Relaxed structures from a DFT study of Pb on Mg's site in MgO (Fm-3m); neutral

They can include metastable forms, forms that only their symmetry keeps from distorting, and reference structures, such as a clean host or a free molecule. Many lattices were held, and may come from another functional.

A supercell with the defect (31 Mg, 32 O and 1 Pb atoms), relaxed in r2SCAN:
64
Lattice="0 8.3859 0 -8.3859 0 0 0 0 8.3859" pbc="T T T"
O -2.301 -0.001 0
Mg -6.249 2.135 0
O -4.192 2.127 0
Mg -2.135 2.135 0
O -8.385 2.3 0
Mg -8.385 4.191 0
O -6.257 4.192 0
Mg -4.192 4.192 0
O -2.127 4.192 0
O -8.385 6.082 0
Mg -6.249 6.248 0
Mg -2.135 6.248 0
O -4.192 6.257 0
O -6.084 8.385 0
Mg -4.192 8.385 0
Pb 0.001 8.384 0
Mg -8.385 2.135 2.136
O -6.294 2.09 2.091
Mg -4.192 2.098 2.099
O -2.09 2.09 2.091
Mg -6.286 4.192 2.099
O -4.192 4.192 2.105
Mg -2.098 4.192 2.099
O 0.001 4.192 2.128
Mg -8.385 6.249 2.136
O -6.294 6.293 2.091
Mg -4.192 6.286 2.099
O -2.09 6.294 2.091
Mg -6.249 8.385 2.136
O -4.192 8.385 2.128
Mg -2.135 8.385 2.136
O -8.385 -0.001 2.302
O -8.385 2.127 4.193
Mg -6.286 2.098 4.193
O -4.192 2.104 4.193
Mg -2.098 2.098 4.193
Mg -8.385 4.192 4.193
O -6.28 4.192 4.193
Mg -4.192 4.192 4.193
O -2.104 4.192 4.193
O -8.385 6.257 4.193
Mg -6.286 6.286 4.193
O -4.192 6.28 4.193
Mg -2.098 6.286 4.193
Mg -8.385 8.385 4.193
O -6.256 8.385 4.193
Mg -4.192 8.385 4.193
O -2.127 8.385 4.193
O -8.385 -0.001 6.084
Mg -2.135 -0.001 6.25
Mg -8.385 2.135 6.25
Mg -8.385 6.249 6.25
Mg -6.249 8.385 6.25
O -6.294 2.09 6.294
Mg -4.192 2.098 6.287
O -2.09 2.09 6.294
Mg -6.286 4.192 6.287
O -4.192 4.192 6.281
Mg -2.098 4.192 6.287
O 0.001 4.192 6.257
O -6.294 6.293 6.295
Mg -4.192 6.286 6.287
O -2.09 6.294 6.295
O -4.192 8.385 6.257

A supercell with the defect (107 Mg, 108 O and 1 Pb atoms), relaxed in r2SCAN:
216
Lattice="0 12.5789 0 -12.5789 0 0 0 0 12.5789" pbc="T T T"
O -10.248 0 0
Mg -8.306 0 0
O -6.289 0 0
Mg -4.272 0 0
O -2.33 0 0
Pb 0 -0.001 0
Mg -10.437 2.141 0
O -8.357 2.122 0
Mg -6.289 2.119 0
O -4.221 2.122 0
Mg -2.141 2.141 0
O 0 2.33 0
O -10.456 4.221 0
Mg -8.372 4.207 0
O -6.289 4.206 0
Mg -4.206 4.206 0
O -2.122 4.221 0
Mg 0 4.272 0
Mg -10.459 6.289 0
O -8.372 6.289 0
Mg -6.289 6.289 0
O -4.206 6.289 0
Mg -2.119 6.289 0
O 0 6.289 0
Mg 0 8.306 0
O -10.457 8.357 0
Mg -8.372 8.372 0
O -6.289 8.372 0
Mg -4.207 8.372 0
O -2.122 8.357 0
O 0 10.248 0
Mg -10.437 10.437 0
Mg -2.141 10.437 0
O -8.357 10.456 0
Mg -6.289 10.459 0
O -4.221 10.456 0
Mg -10.437 0 2.141
O -8.357 0 2.122
Mg -6.289 0 2.12
O -4.221 0 2.122
Mg -2.141 0 2.142
O -10.484 2.095 2.095
Mg -8.374 2.101 2.101
O -6.289 2.102 2.102
Mg -4.204 2.101 2.101
O -2.095 2.095 2.095
Mg 0 2.141 2.141
Mg -10.478 4.204 2.101
O -8.383 4.196 2.102
Mg -6.289 4.198 2.102
O -4.196 4.196 2.102
Mg -2.1 4.204 2.101
O 0 4.221 2.123
O -10.477 6.289 2.102
Mg -8.381 6.289 2.102
O -6.289 6.289 2.102
Mg -4.197 6.289 2.102
O -2.102 6.289 2.102
Mg 0 6.289 2.12
Mg -10.478 8.375 2.101
O -8.383 8.383 2.102
Mg -6.289 8.381 2.102
O -4.196 8.383 2.102
Mg -2.101 8.374 2.101
O 0 8.357 2.122
Mg 0 10.437 2.141
O -10.484 10.484 2.095
Mg -8.374 10.478 2.101
O -6.289 10.477 2.102
Mg -4.204 10.478 2.101
O -2.095 10.484 2.095
O 0 0 2.331
O -10.456 0 4.221
Mg -8.372 0 4.207
O -6.289 0 4.206
Mg -4.206 0 4.207
O -2.122 0 4.222
Mg -10.478 2.101 4.204
O -8.383 2.102 4.196
Mg -6.289 2.102 4.198
O -4.196 2.102 4.196
Mg -2.1 2.101 4.204
O 0 2.122 4.222
O -10.477 4.196 4.196
Mg -8.383 4.195 4.196
O -6.289 4.196 4.196
Mg -4.195 4.195 4.196
O -2.102 4.196 4.196
Mg 0 4.207 4.207
Mg -10.477 6.289 4.198
O -8.383 6.289 4.196
Mg -6.289 6.289 4.196
O -4.196 6.289 4.196
Mg -2.102 6.289 4.198
O 0 6.289 4.206
O -10.477 8.383 4.196
Mg -8.383 8.383 4.195
O -6.289 8.383 4.196
Mg -4.195 8.383 4.195
O -2.102 8.383 4.196
Mg 0 8.372 4.207
Mg -10.478 10.478 4.204
O -8.383 10.477 4.196
Mg -6.289 10.477 4.197
O -4.196 10.477 4.196
Mg -2.101 10.478 4.204
O 0 10.456 4.221
Mg 0 0 4.272
Mg -10.459 0 6.289
O -8.372 0 6.289
Mg -6.289 0 6.289
O -4.206 0 6.289
Mg -2.119 0 6.289
O 0 0 6.289
O -10.477 2.102 6.29
Mg -8.381 2.102 6.29
O -6.289 2.101 6.29
Mg -4.197 2.102 6.29
O -2.102 2.102 6.29
Mg 0.001 2.119 6.29
Mg -10.476 4.198 6.29
O -8.383 4.196 6.29
Mg -6.289 4.196 6.29
O -4.196 4.195 6.29
Mg -2.102 4.197 6.29
O 0 4.206 6.29
O -10.477 6.289 6.289
Mg -8.382 6.289 6.289
O -6.289 6.289 6.289
Mg -4.196 6.289 6.289
O -2.101 6.289 6.289
Mg 0 6.289 6.289
Mg -10.477 8.381 6.289
O -8.383 8.383 6.289
Mg -6.289 8.382 6.289
O -4.196 8.383 6.289
Mg -2.102 8.381 6.289
O 0 8.372 6.289
O -10.477 10.477 6.289
Mg -8.381 10.477 6.289
O -6.289 10.477 6.289
Mg -4.198 10.477 6.289
O -2.102 10.477 6.289
Mg 0 10.459 6.289
Mg 0 -0.001 8.306
O -10.456 0 8.358
Mg -8.372 0 8.372
O -6.289 -0.001 8.373
Mg -4.207 -0.001 8.372
O -2.122 -0.001 8.357
Mg -10.478 2.101 8.375
O -8.383 2.101 8.383
Mg -6.289 2.101 8.381
O -4.196 2.101 8.383
Mg -2.101 2.1 8.375
O 0 2.122 8.358
O -10.477 4.196 8.383
Mg -8.383 4.195 8.384
O -6.289 4.195 8.383
Mg -4.195 4.195 8.384
O -2.102 4.195 8.383
Mg 0 4.206 8.372
Mg -10.477 6.289 8.381
O -8.383 6.289 8.383
Mg -6.289 6.289 8.383
O -4.196 6.289 8.383
Mg -2.102 6.289 8.381
O 0 6.289 8.373
O -10.477 8.383 8.383
Mg -8.383 8.383 8.383
O -6.289 8.383 8.383
Mg -4.195 8.383 8.383
O -2.102 8.382 8.383
Mg 0 8.371 8.372
Mg -10.478 10.478 8.375
O -8.383 10.477 8.383
Mg -6.289 10.476 8.381
O -4.196 10.477 8.383
Mg -2.101 10.477 8.374
O 0 10.456 8.357
O 0 -0.001 10.249
Mg -10.437 0 10.438
Mg -2.141 0 10.437
Mg 0 2.141 10.438
Mg 0 10.437 10.437
O -8.357 0 10.457
Mg -6.289 -0.001 10.459
O -4.221 -0.001 10.457
O -10.484 2.095 10.484
Mg -8.374 2.101 10.478
O -6.289 2.101 10.477
Mg -4.204 2.1 10.478
O -2.095 2.094 10.484
Mg -10.478 4.204 10.478
O -8.383 4.196 10.477
Mg -6.289 4.197 10.477
O -4.196 4.195 10.477
Mg -2.101 4.204 10.478
O 0 4.221 10.457
O -10.477 6.289 10.477
Mg -8.381 6.289 10.477
O -6.289 6.289 10.477
Mg -4.197 6.289 10.477
O -2.102 6.289 10.477
Mg 0 6.289 10.459
Mg -10.478 8.374 10.478
O -8.383 8.383 10.477
Mg -6.289 8.381 10.477
O -4.196 8.382 10.477
Mg -2.101 8.374 10.478
O 0 8.357 10.456
O -10.484 10.484 10.484
Mg -8.374 10.478 10.478
O -6.289 10.477 10.477
Mg -4.204 10.477 10.478
O -2.095 10.483 10.484

A supercell with the defect (31 Mg, 32 O and 1 Pb atoms), relaxed in HSE06 with r2SCAN's correction to the forces for the k-mesh:
64
Lattice="0 8.3936 0 -8.3936 0 0 0 0 8.3936" pbc="T T T"
O -2.299 -0.001 0
Mg -6.253 2.139 0
O -4.196 2.13 0
Mg -2.139 2.139 0
O -8.393 2.299 0
Mg -8.393 4.195 0
O -6.261 4.196 0
Mg -4.196 4.196 0
O -2.13 4.196 0
O -8.392 6.092 0
Mg -6.253 6.253 0
O -4.196 6.261 0
Mg -2.139 6.253 0
O -6.093 8.393 0
Mg -4.196 8.393 0
Pb 0.001 8.392 0
Mg -8.393 2.139 2.14
O -6.299 2.093 2.094
Mg -4.196 2.101 2.102
O -2.093 2.093 2.094
O -8.393 4.196 2.131
Mg -6.291 4.196 2.102
O -4.196 4.196 2.107
Mg -2.101 4.196 2.102
Mg -8.393 6.253 2.14
O -6.299 6.299 2.094
Mg -4.196 6.291 2.102
O -2.093 6.299 2.094
Mg -6.253 8.393 2.14
O -4.196 8.393 2.131
Mg -2.139 8.393 2.14
O -8.392 -0.001 2.3
O -8.393 2.13 4.197
Mg -6.291 2.101 4.197
O -4.196 2.106 4.197
Mg -2.101 2.101 4.197
Mg -8.393 4.196 4.197
O -6.285 4.196 4.197
Mg -4.196 4.196 4.197
O -2.106 4.196 4.197
O -8.393 6.261 4.197
Mg -6.291 6.291 4.197
O -4.196 6.285 4.197
Mg -2.101 6.291 4.197
Mg -8.393 8.393 4.197
O -6.261 8.393 4.197
Mg -4.196 8.393 4.197
O -2.13 8.393 4.197
O -8.393 -0.001 6.094
Mg -8.393 2.139 6.254
O -6.299 2.093 6.3
Mg -4.196 2.101 6.292
O -2.093 2.093 6.3
O -8.393 4.196 6.262
Mg -6.291 4.196 6.292
O -4.196 4.196 6.286
Mg -2.101 4.196 6.292
Mg -8.393 6.253 6.254
O -6.299 6.299 6.3
Mg -4.196 6.291 6.292
O -2.093 6.299 6.3
Mg -6.253 8.393 6.254
O -4.196 8.393 6.262
Mg -2.139 8.393 6.254

A supercell with the defect (31 Mg, 32 O and 1 Pb atoms), relaxed in PBEsol with r2SCAN's correction to the forces for the k-mesh:
64
Lattice="0 8.4158 0 -8.4158 0 0 0 0 8.4158" pbc="T T T"
O -6.11 -0.001 0
O -2.304 -0.001 0
Mg -6.272 2.142 0
O -4.207 2.134 0
Mg -2.142 2.142 0
O -8.415 2.304 0
Mg -8.415 4.206 0
O -6.28 4.207 0
Mg -4.207 4.207 0
O -2.134 4.207 0
O -8.415 6.109 0
Mg -6.272 6.271 0
O -4.207 6.28 0
Mg -2.142 6.272 0
Mg -4.207 8.415 0
Pb 0.001 8.414 0
Mg -8.415 2.142 2.143
O -6.316 2.098 2.099
Mg -4.207 2.106 2.107
O -2.098 2.098 2.099
O -8.415 4.207 2.135
Mg -6.308 4.207 2.107
O -4.207 4.207 2.112
Mg -2.106 4.207 2.107
Mg -8.415 6.272 2.143
O -6.316 6.316 2.099
Mg -4.207 6.308 2.107
O -2.098 6.316 2.099
Mg -6.272 8.415 2.143
O -4.207 8.415 2.135
Mg -2.142 8.415 2.143
O -8.415 -0.001 2.305
O -8.415 2.134 4.208
Mg -6.308 2.106 4.208
O -4.207 2.111 4.208
Mg -2.106 2.106 4.208
Mg -8.415 4.207 4.208
O -6.303 4.207 4.208
Mg -4.207 4.207 4.208
O -2.111 4.207 4.208
O -8.415 6.28 4.208
Mg -6.308 6.308 4.208
O -4.207 6.302 4.208
Mg -2.106 6.308 4.208
Mg -8.415 8.415 4.208
O -6.28 8.415 4.208
Mg -4.207 8.415 4.208
O -2.134 8.415 4.208
O -8.415 -0.001 6.111
Mg -8.415 2.142 6.273
O -6.316 2.098 6.317
Mg -4.207 2.106 6.309
O -2.098 2.098 6.317
O -8.415 4.207 6.281
Mg -6.308 4.207 6.309
O -4.207 4.207 6.304
Mg -2.106 4.207 6.309
Mg -8.415 6.272 6.273
O -6.316 6.316 6.317
Mg -4.207 6.308 6.309
O -2.098 6.316 6.317
Mg -6.272 8.415 6.273
O -4.207 8.415 6.281
Mg -2.142 8.415 6.273
